Relaxed structures: SiSn

In SiSn, one Si atom in 15 (site 5 of 5) was replaced by B, Ge or In. All runs used one cell of 30 atoms, in which the atoms and the lattice relaxed.

SiSn (Cm), relaxed in r2SCAN:
{"group": "Cm", "cell": {"a": 7.372, "b": 4.258, "c": 17.504, "beta": 98.04}, "sites": [["Si", "2a", 0.049, 0.5, 0.647], ["Si", "2a", 0.104, 0, 0.3115], ["Si", "2a", 0.1488, 0, 0.4467], ["Si", "2a", 0.3489, 0, 0.0475], ["Si", "2a", 0.4492, 0.5, 0.8472], ["Sn", "2a", 0.199, 0.5, 0.0976], ["Sn", "2a", 0.254, 0.5, 0.2613], ["Sn", "2a", 0.2991, 0, 0.8972], ["Sn", "2a", 0.3991, 0.5, 0.697], ["Sn", "2a", 0.4988, 0, 0.4969]]}

SiSn (Cm), relaxed in PBE:
{"group": "Cm", "cell": {"a": 7.437, "b": 4.296, "c": 17.652, "beta": 98.04}, "sites": [["Si", "2a", 0.049, 0.5, 0.6469], ["Si", "2a", 0.1042, 0, 0.3119], ["Si", "2a", 0.1488, 0, 0.4466], ["Si", "2a", 0.3488, 0, 0.0474], ["Si", "2a", 0.4492, 0.5, 0.8471], ["Sn", "2a", 0.1989, 0.5, 0.0975], ["Sn", "2a", 0.2542, 0.5, 0.2617], ["Sn", "2a", 0.2991, 0, 0.8971], ["Sn", "2a", 0.3991, 0.5, 0.6969], ["Sn", "2a", 0.4987, 0, 0.4968]]}

B substituting for Si (site 5 of 5) in SiSn (Cm), 1 in 15, relaxed in r2SCAN:
30
Lattice="-0.0023 -7.3183 -0.0003 -6.3367 -3.6611 0.0003 2.1124 -1.2196 -17.132" pbc="T T T"
Sn -0.002 -7.318 -15.634
Sn -4.227 -7.32 -15.411
Sn -2.113 -3.659 -15.411
Si -2.079 -8.518 -14.594
Si -4.259 -4.861 -14.593
Si -0.002 -4.92 -14.594
Sn -2.103 -8.528 -11.995
Sn -4.237 -4.873 -11.994
Sn -0.005 -4.894 -11.995
Si -4.217 -9.755 -11.115
Si -2.121 -6.095 -11.102
Si 0 -2.45 -11.115
Sn -4.223 -9.758 -8.517
Sn -2.116 -6.098 -8.498
Sn 0 -2.443 -8.517
Si -4.23 -7.324 -7.62
Si 0.006 -7.323 -7.631
Si -2.111 -3.654 -7.62
Si -4.235 -7.323 -5.276
Si 0.003 -7.322 -5.284
Si -2.115 -3.65 -5.276
Sn -2.114 -8.524 -4.384
Sn -4.214 -4.886 -4.383
Sn -0.014 -4.887 -4.384
Sn -2.113 -8.308 -1.537
Sn -4.025 -4.996 -1.536
Sn -0.201 -4.996 -1.537
Si -4.223 -9.76 -0.877
Si 0.002 -2.442 -0.877
B -2.111 -6.101 -0.822

B substituting for Si (site 5 of 5) in SiSn (Cm), 1 in 15, relaxed in PBE:
30
Lattice="-0.003 -7.3801 0 -6.3899 -3.6926 0 2.1289 -1.2291 -17.2733" pbc="T T T"
Sn -0.003 -7.38 -15.766
Sn -4.264 -7.382 -15.539
Sn -2.132 -3.689 -15.539
Si -2.097 -8.589 -14.715
Si -0.003 -4.962 -14.715
Si -4.296 -4.902 -14.715
Sn -2.122 -8.6 -12.094
Sn -4.273 -4.915 -12.094
Sn -0.006 -4.935 -12.094
Si -4.254 -9.837 -11.207
Si -2.14 -6.146 -11.192
Si 0 -2.471 -11.207
Sn -4.259 -9.84 -8.586
Sn -2.135 -6.149 -8.566
Sn -0.001 -2.464 -8.586
Si -4.267 -7.387 -7.681
Si 0.005 -7.385 -7.691
Si -2.129 -3.684 -7.681
Si -4.272 -7.385 -5.325
Si 0.002 -7.383 -5.333
Si -2.134 -3.681 -5.325
Sn -2.133 -8.595 -4.423
Sn -4.251 -4.927 -4.422
Sn -0.015 -4.928 -4.423
Sn -2.131 -8.373 -1.544
Sn -4.054 -5.041 -1.543
Sn -0.207 -5.041 -1.544
Si -4.259 -9.843 -0.886
Si 0.002 -2.463 -0.886
B -2.129 -6.153 -0.825

Ge substituting for Si (site 5 of 5) in SiSn (Cm), 1 in 15, relaxed in r2SCAN:
30
Lattice="-0.0013 -7.383 0.0009 -6.3932 -3.6926 -0.0009 2.1271 -1.2281 -17.3528" pbc="T T T"
Sn -4.266 -7.382 -15.568
Sn -2.135 -3.69 -15.568
Sn -0.005 -7.381 -15.536
Si -2.14 -8.614 -14.693
Si -4.263 -4.923 -14.694
Si -0.004 -4.915 -14.693
Sn -2.138 -8.614 -12.089
Sn -4.264 -4.922 -12.09
Sn -0.004 -4.917 -12.089
Si -4.268 -9.844 -11.223
Si -2.133 -6.152 -11.227
Si -0.003 -2.457 -11.223
Sn -4.265 -9.845 -8.622
Sn -2.132 -6.153 -8.626
Sn -0.001 -2.46 -8.622
Si -4.262 -7.382 -7.756
Si -0.004 -7.381 -7.753
Si -2.133 -3.693 -7.756
Si -4.263 -7.381 -5.413
Si -0.005 -7.381 -5.41
Si -2.134 -3.693 -5.413
Sn -2.135 -8.616 -4.543
Sn -4.268 -4.92 -4.544
Sn 0 -4.919 -4.543
Sn -2.131 -8.644 -1.705
Sn -4.287 -4.908 -1.706
Sn 0.026 -4.907 -1.705
Si -4.262 -9.846 -0.822
Ge -2.13 -6.154 -0.824
Si 0.001 -2.462 -0.822

Ge substituting for Si (site 5 of 5) in SiSn (Cm), 1 in 15, relaxed in PBE:
30
Lattice="-0.0016 -7.4503 0.0009 -6.4514 -3.7265 -0.0009 2.1462 -1.2391 -17.5044" pbc="T T T"
Sn -4.305 -7.449 -15.701
Sn -0.005 -7.448 -15.663
Sn -2.155 -3.724 -15.701
Si -2.161 -8.693 -14.817
Si -4.301 -4.968 -14.818
Si -0.005 -4.959 -14.817
Sn -2.159 -8.693 -12.191
Sn -4.302 -4.967 -12.192
Sn -0.004 -4.961 -12.191
Si -4.308 -9.935 -11.318
Si -2.152 -6.209 -11.323
Si -0.003 -2.479 -11.318
Sn -4.304 -9.935 -8.694
Sn -2.151 -6.209 -8.7
Sn -0.001 -2.482 -8.694
Si -4.301 -7.449 -7.824
Si -0.005 -7.449 -7.82
Si -2.152 -3.727 -7.824
Si -4.302 -7.448 -5.468
Si -0.007 -7.447 -5.465
Si -2.154 -3.727 -5.468
Sn -2.155 -8.696 -4.592
Sn -4.308 -4.964 -4.593
Sn 0 -4.962 -4.592
Sn -2.151 -8.73 -1.722
Sn -4.332 -4.95 -1.723
Sn 0.032 -4.949 -1.722
Si -4.301 -9.936 -0.827
Ge -2.15 -6.21 -0.831
Si 0.001 -2.484 -0.827

In substituting for Si (site 5 of 5) in SiSn (Cm), 1 in 15, relaxed in r2SCAN:
30
Lattice="-0.0029 -7.4253 -0.0006 -6.429 -3.7152 0.0006 2.1444 -1.2381 -17.3801" pbc="T T T"
Sn -4.287 -7.426 -15.593
Sn -2.144 -3.714 -15.593
Sn -0.005 -7.424 -15.466
Si -2.155 -8.671 -14.697
Si -4.278 -4.957 -14.698
Si -0.001 -4.939 -14.697
Sn -2.161 -8.674 -12.089
Sn -4.277 -4.958 -12.09
Sn -0.001 -4.932 -12.089
Si -2.135 -6.195 -11.25
Si -4.298 -9.908 -11.233
Si 0 -2.464 -11.233
Sn -4.29 -9.906 -8.626
Sn -2.139 -6.192 -8.649
Sn 0.002 -2.472 -8.626
Si -4.277 -7.424 -7.78
Si -0.007 -7.423 -7.768
Si -2.14 -3.725 -7.78
Si -4.272 -7.419 -5.431
Si -0.018 -7.417 -5.421
Si -2.143 -3.731 -5.431
Sn -2.146 -8.692 -4.563
Sn -4.306 -4.941 -4.561
Sn 0.023 -4.936 -4.563
Sn -2.147 -8.793 -1.73
Sn -4.397 -4.888 -1.728
Sn 0.109 -4.885 -1.73
In -2.139 -6.192 -0.858
Si -4.287 -9.905 -0.846
Si 0.002 -2.475 -0.846

In substituting for Si (site 5 of 5) in SiSn (Cm), 1 in 15, relaxed in PBE:
30
Lattice="-0.0034 -7.4927 -0.0002 -6.4872 -3.7492 0.0002 2.1621 -1.2483 -17.5351" pbc="T T T"
Sn -4.327 -7.494 -15.729
Sn -2.164 -3.748 -15.729
Sn -0.007 -7.491 -15.6
Si -2.176 -8.749 -14.825
Si -4.318 -5.002 -14.826
Si -0.002 -4.983 -14.825
Sn -2.182 -8.752 -12.194
Sn -4.317 -5.002 -12.195
Sn -0.002 -4.976 -12.194
Si -4.339 -9.998 -11.331
Si -2.155 -6.25 -11.349
Si -0.001 -2.486 -11.331
Sn -4.33 -9.996 -8.701
Sn -2.158 -6.248 -8.726
Sn 0.001 -2.494 -8.701
Si -4.316 -7.492 -7.849
Si -0.009 -7.49 -7.836
Si -2.16 -3.759 -7.849
Si -4.311 -7.485 -5.488
Si -0.021 -7.483 -5.477
Si -2.164 -3.766 -5.488
Sn -2.167 -8.772 -4.611
Sn -4.347 -4.985 -4.611
Sn 0.023 -4.979 -4.611
Sn -2.167 -8.876 -1.744
Sn -4.442 -4.93 -1.744
Sn 0.113 -4.927 -1.744
Si -4.326 -9.995 -0.851
In -2.161 -6.247 -0.867
Si 0.002 -2.498 -0.851
